Relaxed structures: Ca4Pt

In Ca4Pt, every Pt atom was replaced by Fe, Ru or Au. Each began in the structure of Ca4Pt, and the atoms and the lattice relaxed within its symmetry.

Ca4Pt (Pm-3m), relaxed in vdW-DF3-opt2 (Quantum ESPRESSO):
{"group": "Pm-3m", "cell": {"a": 5.605}, "sites": [["Ca", "1a", 0, 0, 0], ["Ca", "3c", 0, 0.5, 0.5], ["Pt", "1b", 0.5, 0.5, 0.5]]}

Ca4Pt (Pm-3m), relaxed in LDA (SIESTA):
{"group": "Pm-3m", "cell": {"a": 5.477}, "sites": [["Ca", "1a", 0, 0, 0], ["Ca", "3c", 0, 0.5, 0.5], ["Pt", "1b", 0.5, 0.5, 0.5]]}

Ca4Fe (Pm-3m), spin-polarized, relaxed in PBEsol (our DFT code):
{"group": "Pm-3m", "cell": {"a": 5.536}, "sites": [["Ca", "1a", 0, 0, 0], ["Ca", "3c", 0, 0.5, 0.5], ["Fe", "1b", 0.5, 0.5, 0.5]]}

Ca4Fe (Pm-3m), spin-polarized, relaxed in HSE06 (our DFT code):
{"group": "Pm-3m", "cell": {"a": 5.747}, "sites": [["Ca", "1a", 0, 0, 0], ["Ca", "3c", 0, 0.5, 0.5], ["Fe", "1b", 0.5, 0.5, 0.5]]}

Ca4Fe (Pm-3m), spin-polarized, relaxed in HISS (our DFT code):
{"group": "Pm-3m", "cell": {"a": 5.777}, "sites": [["Ca", "1a", 0, 0, 0], ["Ca", "3c", 0, 0.5, 0.5], ["Fe", "1b", 0.5, 0.5, 0.5]]}

Ca4Ru (Pm-3m), relaxed in PBEsol (our DFT code):
{"group": "Pm-3m", "cell": {"a": 5.492}, "sites": [["Ca", "1a", 0, 0, 0], ["Ca", "3c", 0, 0.5, 0.5], ["Ru", "1b", 0.5, 0.5, 0.5]]}

Ca4Ru (Pm-3m), relaxed in vdW-DF3-opt2 (Quantum ESPRESSO):
{"group": "Pm-3m", "cell": {"a": 5.502}, "sites": [["Ca", "1a", 0, 0, 0], ["Ca", "3c", 0, 0.5, 0.5], ["Ru", "1b", 0.5, 0.5, 0.5]]}

Ca4Ru (Pm-3m), relaxed in HSE06 (our DFT code):
{"group": "Pm-3m", "cell": {"a": 5.581}, "sites": [["Ca", "1a", 0, 0, 0], ["Ca", "3c", 0, 0.5, 0.5], ["Ru", "1b", 0.5, 0.5, 0.5]]}

Ca4Ru (Pm-3m), relaxed in HISS (our DFT code):
{"group": "Pm-3m", "cell": {"a": 5.588}, "sites": [["Ca", "1a", 0, 0, 0], ["Ca", "3c", 0, 0.5, 0.5], ["Ru", "1b", 0.5, 0.5, 0.5]]}

Ca4Ru (Pm-3m), relaxed in LDA (SIESTA):
{"group": "Pm-3m", "cell": {"a": 5.374}, "sites": [["Ca", "1a", 0, 0, 0], ["Ca", "3c", 0, 0.5, 0.5], ["Ru", "1b", 0.5, 0.5, 0.5]]}

Ca4Au (Pm-3m), relaxed in HISS (our DFT code):
{"group": "Pm-3m", "cell": {"a": 5.871}, "sites": [["Au", "1b", 0.5, 0.5, 0.5], ["Ca", "1a", 0, 0, 0], ["Ca", "3c", 0, 0.5, 0.5]]}

Ca4Fe (Pm-3m), held on the lattice of Ca4Pt, spin-polarized, relaxed in r2SCAN (our DFT code):
{"group": "Pm-3m", "cell": {"a": 5.66}, "sites": [["Ca", "1a", 0, 0, 0], ["Ca", "3c", 0, 0.5, 0.5], ["Fe", "1b", 0.5, 0.5, 0.5]]}

Ca4Fe (Pm-3m), held on the lattice of Ca4Pt, spin-polarized, relaxed in PBEsol (our DFT code):
{"group": "Pm-3m", "cell": {"a": 5.592}, "sites": [["Ca", "1a", 0, 0, 0], ["Ca", "3c", 0, 0.5, 0.5], ["Fe", "1b", 0.5, 0.5, 0.5]]}

Ca4Fe (Pm-3m), held on the lattice of Ca4Pt, spin-polarized, relaxed in HSE06 (our DFT code):
{"group": "Pm-3m", "cell": {"a": 5.696}, "sites": [["Ca", "1a", 0, 0, 0], ["Ca", "3c", 0, 0.5, 0.5], ["Fe", "1b", 0.5, 0.5, 0.5]]}

Ca4Fe (Pm-3m), held on the lattice of Ca4Pt, spin-polarized, relaxed in HISS (our DFT code):
{"group": "Pm-3m", "cell": {"a": 5.719}, "sites": [["Ca", "1a", 0, 0, 0], ["Ca", "3c", 0, 0.5, 0.5], ["Fe", "1b", 0.5, 0.5, 0.5]]}
